Crystal record: Au6InSn (Fm-3m)

This crystal was modelled from Ag6InSn (Fm-3m; itself made from Ag3In by substitution) by replacing Ag by Au.

Structure relaxed by r2SCAN in our DFT code. Also run on that structure: the hybrid HSE06 (our DFT code). Relaxed separately: PBEsol (our DFT code) and the machine-learned potential PET-OMat-S.

Computing times, on virtual CPUs of a shared AMD EPYC server
Method | k-points | One run
r2SCAN (our DFT code) | 8×8×8 | 40 s on 1 CPU
PBEsol (our DFT code) | 8×8×8 | 26 s on 1 CPU
MS2 (VASP) | 8×8×8 | not given
HSE06 (our DFT code) | 7×7×7 | 61 s on 8 CPUs
PET-OMat-S | n/a | under 1 s on 1 CPU
One run is the wall time to compute the 8-atom cell from scratch, at fixed geometry with those k-points, plus any analysis of its bands, orbitals and charges, which differs between methods.

A machine-learned potential finds that this structure, once disturbed, distorts and gains at least 32 meV per atom. HSE06 tends to make a metal's bands too wide and its moments too large, so a GGA is often nearer to measurement. The density of states is a broadened average over interpolated bands, and can be 20% or more from the value at the Fermi level itself.

{"space_group": "Fm-3m (No. 225)", "abc_angstrom": [8.428, 8.428, 8.428], "angles": [90, 90, 90], "sites": [["Au", "24d", 0, 0.25, 0.25], ["In", "4a", 0, 0, 0], ["Sn", "4b", 0, 0, 0.5]]}

Property | r2SCAN | HSE06 | PBEsol | PET-OMat-S
Formation energy (eV/atom) | −0.031 | n/a | −0.066 | −0.064
Volume per atom (Å³) | 18.71 | n/a | 18.20 | 19.36
Bulk modulus (GPa) | n/a | n/a | 134 | n/a
Density of states at E_F (states/eV per atom) | 0.31 | 0.24 | 0.33 | n/a
Highest phonon at Γ (cm⁻¹) | n/a | n/a | 141 | 121

It has no band gap in r2SCAN. It has none in HSE06 either.

At 0 K, PBEsol finds no imaginary vibration at the zone centre, though PET-OMat-S finds almost no stiffness against one strain.